Tetragonal YRhGe3 from first principles

YRhGe3 was built from LaOsGe3 (I4mm) by replacing La by Y, then replacing Os by Rh.

Structure relaxed by r2SCAN in our DFT code. Relaxed separately: the hybrid HSE06 (our DFT code), PBEsol (our DFT code) and the machine-learned potential PET-MAD-S 1.6.

Computing times, on virtual CPUs of a shared AMD EPYC server
Method | k-points | One run
r2SCAN (our DFT code) | 10×10×10 | 83 s on 1 CPU
r2SCAN (GPAW) | 10×10×10 | not given
PBEsol (our DFT code) | 10×10×10 | 52 s on 1 CPU
OFR2 (VASP) | 10×10×10 | not given
MS2 (VASP) | 10×10×10 | not given
HSE06 (our DFT code) | 8×8×8 | 47 s on 6 CPUs
PET-MAD-S 1.6 | n/a | under 1 s on 1 CPU
PBEsol+DMFT (w2dynamics) | 10×10×10 | not given
One run is the wall time to compute the 5-atom cell from scratch, at fixed geometry with those k-points, plus any analysis of its bands, orbitals and charges, which differs between methods. DMFT's k-points and times are for primitive cells, which can have fewer atoms, and one run covers its bands and all the iterations of its loop.

HSE06 tends to make a metal's bands too wide and its moments too large, so a GGA is often nearer to measurement. The density of states is a broadened average over interpolated bands, and can be 20% or more from the value at the Fermi level itself.

Property | Method and value
Formation energy (eV/atom) | r2SCAN gives −0.660, HSE06 gives −0.751, PBEsol gives −0.691, PET-MAD-S 1.6 gives −0.648
Volume per atom (Å³) | r2SCAN gives 18.87, HSE06 gives 18.74, PBEsol gives 18.55, PET-MAD-S 1.6 gives 18.83
Bulk modulus (GPa) | HSE06 gives 112, PBEsol gives 112, PET-MAD-S 1.6 gives 99
Density of states at E_F (states/eV per atom) | r2SCAN gives 0.28, HSE06 gives 0.22, PBEsol gives 0.29
Shear modulus (GPa) | HSE06 gives 46, PBEsol gives 39, PET-MAD-S 1.6 gives 29
Debye temperature from elasticity (K) | HSE06 gives 315, PBEsol gives 293, PET-MAD-S 1.6 gives 252
Highest phonon at Γ (cm⁻¹) | r2SCAN gives 275, HSE06 gives 281, PBEsol gives 283, PET-MAD-S 1.6 gives 278

It has no band gap in r2SCAN, and the states at the Fermi level are mainly Ge p and Rh d. It has none in HSE06 either. Dynamical mean-field theory (PBEsol+DMFT in w2dynamics; U = 4.5 eV and J = 0.67 eV on Rh d) describes the paramagnet at 600 K. Such results depend on U and J. The paramagnet is a Fermi liquid. It has a mass enhancement of 1.0 and no large unscreened d moment.

At 0 K, r2SCAN finds no imaginary vibration at the zone centre.

Tetragonal, I4mm (No. 107), with a = 4.345 Å, c = 9.999 Å
Ge 2a (0, 0, 0.423), 4b (0, 1/2, 0.265)
Y 2a (0, 0, 0.998)
Rh 2a (0, 0, 0.659)